Cs3Fe2O4 (Cmcm)

The starting structure is that of K3Cu2O4 (Cmcm), with Cu replaced by Fe, and K replaced by Cs.

VASP relaxed the atoms and the lattice in PBE+U, with PBE PAW potentials (O, Fe_pv, Cs_sv), a 520 eV cutoff, Gaussian smearing of 0.05 eV, U = 5.3 eV on Fe d and 4×4×2 k-points along the computed cell's own vectors. r2SCAN was run once at that geometry, with no U, from the same starting spins. The spins are collinear and spin–orbit coupling is left out, so no moment has an orbital part. An atom's moment is the part within a sphere round it, so the atoms' moments needn't add up to the cell's. In a test, such moments on V to Ni lay typically 0.2 to 0.4 μB from measured ordered moments. In a test, a search of spin orders like the one below ended with antiparallel spins for three in four known antiferromagnets, and with parallel ones for seven in eight ferromagnets.

Computing times, on virtual CPUs of a shared Intel Xeon server
Method | k-points | Work | Runs | Total CPU time
PBE+U (VASP) | 4×4×2 | 1 cell of 18 atoms, relaxed | 6 | 2.6 h
r2SCAN (VASP) | 4×4×2 | 1 cell of 18 atoms, fixed geometry | 1 | 63 min
A total includes any relaxation, mostly from another method's geometry, and further runs for band edges, spin states, other properties or references, whose cells and meshes can differ.

The PBE+U formation energy is against the pure elements, each relaxed by the same method but with no U on Fe. It includes the fitted corrections of Wang et al. (2021) that the Materials Project uses: −0.687 eV for each O and −2.256 eV for each Fe. In a test on known compounds, such values lay typically 0.05 eV per atom from measured enthalpies, and over 0.18 in one case of ten. It doesn't show whether the crystal is stable against other compounds.

The crystal is orthorhombic (Cmcm). Its 18-atom cell in JSON:
{"lattice_angstrom": [[3.3053, -5.3076, 0.0], [3.3053, 5.3076, 0.0], [0.0, 0.0, 11.4805]], "species": ["O", "O", "O", "O", "O", "O", "O", "O", "Fe", "Fe", "Fe", "Fe", "Cs", "Cs", "Cs", "Cs", "Cs", "Cs"], "fractional": [[0.2395, 0.1514, 0.1135], [0.1514, 0.2395, 0.8865], [0.2395, 0.1514, 0.3865], [0.1514, 0.2395, 0.6135], [0.7605, 0.8486, 0.8865], [0.8486, 0.7605, 0.1135], [0.7605, 0.8486, 0.6135], [0.8486, 0.7605, 0.3865], [0.0, 0.0, 0.0], [0.0, 0.0, 0.5], [0.9577, 0.0423, 0.75], [0.0423, 0.9577, 0.25], [0.6547, 0.3453, 0.9253], [0.3453, 0.6547, 0.0747], [0.6547, 0.3453, 0.5747], [0.3453, 0.6547, 0.4253], [0.3164, 0.6836, 0.75], [0.6836, 0.3164, 0.25]]}

Spin moments in μB, in the same order of atoms:
PBE+U: 0.03 0.03 0.03 0.03 0.03 0.03 0.03 0.03 3.06 3.06 3.72 3.72 0.00 0.00 0.00 0.00 −0.01 −0.01
r2SCAN: 0.13 0.13 0.13 0.13 0.13 0.13 0.13 0.13 2.82 2.82 3.61 3.61 0.00 0.00 0.00 0.00 −0.01 −0.01

Net spin moment of the 18-atom cell: PBE+U gives 14.00 μB, r2SCAN gives 14.01 μB
Formation energy: PBE+U gives −1.541 eV/atom
Volume: PBE+U gives 22.38 Å³ per atom

In PBE+U the state given has parallel spins, and a gap at the computed k-points. Its spins started with sizes of 5 μB on Fe. The crystal was first relaxed from a start with parallel spins, and two other patterns of signs were then tried at that geometry. The first state is the one given. The nearest other had antiparallel spins that don't cancel, with a net moment of 6.00 μB for this cell, and lay 1 meV per atom of Fe above it. So small a difference leaves the true order open. The relaxation kept the symmetry of the atoms and their starting spins. Any distortions of under 0.02 Å were then averaged out.